Crystal record: Ga2SiTe (R3m)

This crystal was derived from Ga2CTe (R3m; itself made from GaSb by substitution) by replacing C by Si.

Structure relaxed by LDA in the program GPAW. Relaxed separately: RPBE+D3 (VASP).

Computing times, on virtual CPUs of a shared server
Method | k-points | One run
LDA (GPAW) | 10×10×10 | 3.4 min on 2 CPUs
RPBE+D3 (VASP) | 10×10×10 | not given
One run is the wall time to compute the 4-atom cell from scratch, at fixed geometry with those k-points, plus any analysis of its bands, orbitals and charges, which differs between methods.

The density of states is a broadened average over interpolated bands, and can be 20% or more from the value at the Fermi level itself.

The crystal is trigonal (R3m). Its primitive cell in JSON:
{"lattice_angstrom": [[-4.1145, 0.0, 0.0], [2.0572, -3.5633, 0.0], [2.0572, 1.1878, 6.7896]], "species": ["Si", "Ga", "Ga", "Te"], "fractional": [[0.264, 0.132, 0.396], [0.0305, 0.0153, 0.0458], [0.9654, 0.4827, 0.448], [0.2401, 0.6201, 0.8602]]}

Property | LDA | RPBE+D3
Formation energy (eV/atom) | −0.069 | n/a
Volume per atom (Å³) | 24.89 | 26.21
Density of states at E_F (states/eV per atom) | 0.06 | 0.03

It has no band gap in LDA, and the states at the Fermi level are mainly Ga p and Si p.